Y3PtNi2 (P4/mmm)

This crystal was derived from Y3RuNi2 (P4/mmm) by replacing Ru by Pt.

How was it computed?
We optimised the atoms and lattice with plane-wave r2SCAN, keeping the symmetry. For comparison we relaxed it with the hybrid HSE06, PBEsol and the machine-learned potential MACE-MPA-0.

Computing times, on virtual CPUs of a shared Intel Xeon server
Method | k-points | One run
r2SCAN | 11×11×4 | 3.1 min on 1 CPU
PBEsol | 11×11×4 | 69 s on 1 CPU
r2SCAN+rVV10 | 11×11×4 | 69 s on 1 CPU
HSE06 | 9×9×3 | 95 s on 4 CPUs
MACE-MPA-0 | n/a | under 1 s on 1 CPU
PBEsol+DMFT (w2dynamics) | 12×12×4 | not given
One run is the wall time to compute the 6-atom cell from scratch, at fixed geometry with those k-points, plus any analysis of its bands, orbitals and charges, which differs between methods. DMFT's k-points and times are for primitive cells, which can have fewer atoms, and one run covers its bands and all the iterations of its loop.

The properties listed below are for a state with no moment on Ni. HSE06 tends to make a metal's bands too wide and its moments too large, so a GGA is often nearer to measurement. The density of states is a broadened average over interpolated bands, and can be 20% or more from the value at the Fermi level itself.

Where are the atoms?
{"space_group": "P4/mmm (No. 123)", "abc_angstrom": [3.403, 3.403, 10.283], "angles": [90, 90, 90], "sites": [["Ni", "2h", 0.5, 0.5, 0.1636], ["Y", "1a", 0, 0, 0], ["Y", "2g", 0, 0, 0.3283], ["Pt", "1d", 0.5, 0.5, 0.5]]}

What does the calculation predict?
Property | r2SCAN | HSE06 | PBEsol | MACE-MPA-0
Formation energy (eV/atom) | −0.650 | −0.689 | −0.621 | −0.645
Volume per atom (Å³) | 19.84 | 19.92 | 19.25 | 20.25
Bulk modulus (GPa) | n/a | 94 | 102 | 87
Density of states at E_F (states/eV per atom) | 0.61 | 0.51 | 0.63 | n/a
Shear modulus (GPa) | n/a | 39 | 39 | 29
Debye temperature from elasticity (K) | n/a | 272 | 269 | 237
Highest phonon at Γ (cm⁻¹) | 189 | 179 | 190 | 149

It has no band gap in r2SCAN. It has none in HSE06 either. Dynamical mean-field theory (PBEsol+DMFT in w2dynamics; U = 8.5 eV and J = 0.93 eV on Ni d) describes the paramagnet at 600 K. Such results depend on U and J. The paramagnet is a Fermi liquid. It has a mass enhancement of 1.2 and no large unscreened d moment.

What is known of its stability?
At 0 K, r2SCAN finds no imaginary vibration at the zone centre.